Computed properties of Mo2Ta2CN3 (P3m1)

This crystal was derived from Mo2Ru2CN3 (P3m1; itself made from MoN by substitution) by replacing Ru by Ta.

The geometry is from PBE (VASP, 520 eV cutoff) under symmetry constraints. Values from the machine-learned potential MACE-MPA-0 follow a separate relaxation.

Computing times, on virtual CPUs of a shared server
Method | k-points | One run
PBE (VASP) | 14×14×3 | 2 min on 1 CPU
TPSS (VASP) | 14×14×3 | 6 min on 2 CPUs
MACE-MPA-0 | n/a | under 1 s on 1 CPU
One run is the wall time to compute the 8-atom cell from scratch, at fixed geometry with those k-points, plus any analysis of its bands, orbitals and charges, which differs between methods.

The density of states is a broadened average over interpolated bands, and can be 20% or more from the value at the Fermi level itself. The formation energy's elemental references include diamond-cubic C.

{"space_group": "P3m1 (No. 156)", "abc_angstrom": [2.928, 2.928, 11.517], "angles": [90, 90, 120], "sites": [["C", "1b", 0.3333, 0.6667, 0.1218], ["N", "1b", 0.3333, 0.6667, 0.3776], ["N", "1c", 0.6667, 0.3333, 0.6268], ["N", "1c", 0.6667, 0.3333, 0.8711], ["Mo", "1a", 0, 0, 0.5009], ["Mo", "1a", 0, 0, 0.0016], ["Ta", "1a", 0, 0, 0.2504], ["Ta", "1a", 0, 0, 0.7499]]}

At 0 K, MACE-MPA-0 finds it unstable, with imaginary vibration in a supercell of 32 atoms (down to 41i cm⁻¹).

Property | Method and value
Formation energy (eV/atom) | PBE gives −0.628, MACE-MPA-0 gives −0.548
Volume per atom (Å³) | PBE gives 10.69, MACE-MPA-0 gives 10.74
Bulk modulus (GPa) | MACE-MPA-0 gives 355
Density of states at E_F (states/eV per atom) | PBE gives 0.31

It has no band gap in PBE, and the states at the Fermi level are mainly Mo d and Ta d.